Gd2Mn3Fe12Cu2 (R-3m)

The starting structure is that of Y2Mn5Co12 (R-3m), with Y replaced by Gd, the Mn on one of its sites replaced by Cu, and Co replaced by Fe.

VASP relaxed the atoms and the lattice in PBE+U, with PBE PAW potentials (Mn_pv, Fe_pv, Cu, Gd), a 520 eV cutoff, Gaussian smearing of 0.1 eV, U = 6 eV on Gd f and 4×4×4 k-points along the computed cell's own vectors. The spins are collinear and spin–orbit coupling is left out, so no moment has an orbital part. An atom's moment is the part within a sphere round it, so the atoms' moments needn't add up to the cell's. In a test, such moments on V to Ni lay typically 0.2 to 0.4 μB from measured ordered moments. In a test, a search of spin orders like the one below ended with antiparallel spins for three in four known antiferromagnets, and with parallel ones for seven in eight ferromagnets.

Computing times, on virtual CPUs of a shared Intel Xeon server
Method | k-points | Work | Runs | Total CPU time
PBE+U (VASP) | 4×4×4 | 1 cell of 19 atoms, relaxed | 4 | 17 h
A total includes any relaxation, mostly from another method's geometry, and further runs for band edges, spin states, other properties or references, whose cells and meshes can differ.

The PBE+U formation energy is against the pure elements, each relaxed by the same method, and has no fitted corrections. In a test on known compounds, such values lay typically 0.05 eV per atom from measured enthalpies, and over 0.18 in one case of ten.

The crystal is trigonal (R-3m). Its 19-atom cell in extended XYZ format, in Å:
19
Lattice="4.2198 2.4363 4.1077 -4.2198 2.4363 4.1077 0 -4.8726 4.1077" pbc="T T T"
Mn 0 -2.436 2.054
Mn -2.11 1.218 2.054
Mn 2.11 1.218 2.054
Fe -1.749 2.436 4.108
Fe 2.985 0.297 4.108
Fe -1.235 -2.733 4.108
Fe 1.235 -2.733 4.108
Fe -2.985 0.297 4.108
Fe 1.749 2.436 4.108
Fe 0 -2.471 6.264
Fe -2.14 1.236 6.264
Fe 2.14 1.236 6.264
Fe 0 2.471 6.059
Fe 2.14 -1.236 6.059
Fe -2.14 -1.236 6.059
Cu 0 0 11.106
Cu 0 0 1.217
Gd 0 0 8.042
Gd 0 0 4.282

Spin moments in μB, in the same order of atoms:
PBE+U: −1.84 −1.84 −1.84 1.98 1.98 1.98 1.98 1.98 1.98 2.12 2.12 2.12 2.12 2.12 2.12 0.00 0.00 −7.00 −7.00

Property | Method and value
Net spin moment of the 19-atom cell | PBE+U gives 3.72 μB
Formation energy | PBE+U gives 0.054 eV/atom
Volume | PBE+U gives 13.34 Å³ per atom

In PBE+U the state given has antiparallel spins that don't cancel, and no gap or one of under 0.1 eV. Its spins started with sizes of 4 μB on Mn, 3 μB on Fe and 7 μB on Gd. The crystal was first relaxed from a start with the spin of Gd opposed to those of the 3d metals, and one other pattern of signs was then tried at that geometry. The first state is the one given. The other had antiparallel spins that don't cancel, with a net moment of 31.60 μB for this cell, and lay 19 meV per atom of Fe, Gd or Mn above it. An order that wasn't tried may lie lower. The relaxation kept the symmetry of the atoms and their starting spins. Any distortions of under 0.02 Å were then averaged out.

As the formation energy is positive, the crystal is unstable against its elements in this method.